Relaxed structures: PtCo2Cu2Al5

In PtCo2Cu2Al5, a fraction x of the Cu atoms was replaced by Ru. Every composition used one cell of 10 atoms with 2 of these sites, and the atoms and the lattice relaxed.

PtCo2Cu2Al5 (C2/m), relaxed in BEEF-vdW (VASP):
{"group": "C2/m", "cell": {"a": 12.078, "b": 4.045, "c": 6.752, "beta": 122.07}, "sites": [["Al", "2d", 0, 0.5, 0.5], ["Al", "4i", 0.1355, 0.5, 0.2454], ["Al", "4i", 0.1643, 0, 0.8643], ["Co", "4i", 0.235, 0.5, 0.7096], ["Cu", "4i", 0.1095, 0, 0.4533], ["Pt", "2a", 0, 0, 0]]}

PtCo2CuRuAl5 (Cm), relaxed in PBEsol (VASP):
{"group": "Cm", "cell": {"a": 11.976, "b": 4.007, "c": 6.85, "beta": 123.05}, "sites": [["Al", "2a", 0.1365, 0.5, 0.2467], ["Al", "2a", 0.1635, 0, 0.871], ["Al", "2a", 0.3445, 0.5, 0.1488], ["Al", "2a", 0.3627, 0, 0.7372], ["Al", "2a", 0.4943, 0, 0.485], ["Co", "2a", 0.2367, 0.5, 0.7227], ["Co", "2a", 0.261, 0, 0.2833], ["Cu", "2a", 0.3943, 0.5, 0.5495], ["Pt", "2a", 0.497, 0.5, 0.9932], ["Ru", "2a", 0.1094, 0, 0.4627]]}

PtCo2CuRuAl5 (Cm), relaxed in BEEF-vdW (VASP):
{"group": "Cm", "cell": {"a": 12.109, "b": 4.049, "c": 6.941, "beta": 122.76}, "sites": [["Al", "2a", 0.0051, 0.5, 0.5149], ["Al", "2a", 0.1397, 0.5, 0.2655], ["Al", "2a", 0.1559, 0, 0.8517], ["Al", "2a", 0.3347, 0.5, 0.1289], ["Al", "2a", 0.3631, 0, 0.7505], ["Co", "2a", 0.2385, 0.5, 0.7178], ["Co", "2a", 0.2625, 0, 0.2729], ["Cu", "2a", 0.1055, 0, 0.4506], ["Pt", "2a", 0.0023, 0, 0.0077], ["Ru", "2a", 0.3927, 0.5, 0.5396]]}

PtCo2Ru2Al5 (C2/m), relaxed in PBEsol (VASP):
{"group": "C2/m", "cell": {"a": 12.044, "b": 4.021, "c": 6.939, "beta": 123.31}, "sites": [["Al", "2d", 0, 0.5, 0.5], ["Al", "4i", 0.1369, 0.5, 0.2575], ["Al", "4i", 0.1578, 0, 0.8631], ["Co", "4i", 0.2395, 0.5, 0.723], ["Pt", "2a", 0, 0, 0], ["Ru", "4i", 0.1077, 0, 0.4589]]}

PtCo2Ru2Al5 (C2/m), relaxed in BEEF-vdW (VASP):
{"group": "C2/m", "cell": {"a": 12.159, "b": 4.054, "c": 7.042, "beta": 123.0}, "sites": [["Al", "2d", 0, 0.5, 0.5], ["Al", "4i", 0.1376, 0.5, 0.2597], ["Al", "4i", 0.1582, 0, 0.8619], ["Co", "4i", 0.2398, 0.5, 0.7276], ["Pt", "2a", 0, 0, 0], ["Ru", "4i", 0.1076, 0, 0.4583]]}
